Relaxed structures: MnPtCo6

Shear strain was applied to MnPtCo6 between [001] and [100]. The strain is the decrease of the right angle between them, in hundredths of a radian. Indices refer to the conventional cell of the ordered crystal (P4/mmm). On the cubic axes of the simpler crystal in which Mn and Pt aren't told apart, [001] is of the type <100> and [100] is of the type <110>. Only the atoms relaxed in the strained cells.

MnPtCo6 (P4/mmm), spin-polarized, not the ground state, relaxed in PBEsol (VASP):
{"group": "P4/mmm", "cell": {"a": 5.028, "c": 3.526}, "sites": [["Co", "2f", 0, 0.5, 0], ["Co", "4k", 0.2571, 0.2571, 0.5], ["Mn", "1c", 0.5, 0.5, 0], ["Pt", "1a", 0, 0, 0]]}

MnPtCo6 (P4/mmm), +1.12% shear strain between [001] and [100], spin-polarized, not the ground state, relaxed in PBEsol (VASP):
{"group": "P2/m", "cell": {"a": 3.525, "b": 5.027, "c": 5.027, "beta": 90.64}, "sites": [["Co", "1b", 0, 0.5, 0], ["Co", "1c", 0, 0, 0.5], ["Co", "4o", 0.4992, 0.2571, 0.7429], ["Mn", "1f", 0, 0.5, 0.5], ["Pt", "1a", 0, 0, 0]]}

MnPtCo6 (P4/mmm), +2.25% shear strain between [001] and [100], spin-polarized, not the ground state, relaxed in PBEsol (VASP):
{"group": "P2/m", "cell": {"a": 3.525, "b": 5.027, "c": 5.027, "beta": 91.29}, "sites": [["Co", "1b", 0, 0.5, 0], ["Co", "1c", 0, 0, 0.5], ["Co", "4o", 0.4983, 0.2572, 0.7429], ["Mn", "1f", 0, 0.5, 0.5], ["Pt", "1a", 0, 0, 0]]}

MnPtCo6 (P4/mmm), +3.38% shear strain between [001] and [100], spin-polarized, not the ground state, relaxed in PBEsol (VASP):
{"group": "P2/m", "cell": {"a": 3.526, "b": 5.027, "c": 5.027, "beta": 91.94}, "sites": [["Co", "1b", 0, 0.5, 0], ["Co", "1c", 0, 0, 0.5], ["Co", "4o", 0.4974, 0.2573, 0.7429], ["Mn", "1f", 0, 0.5, 0.5], ["Pt", "1a", 0, 0, 0]]}
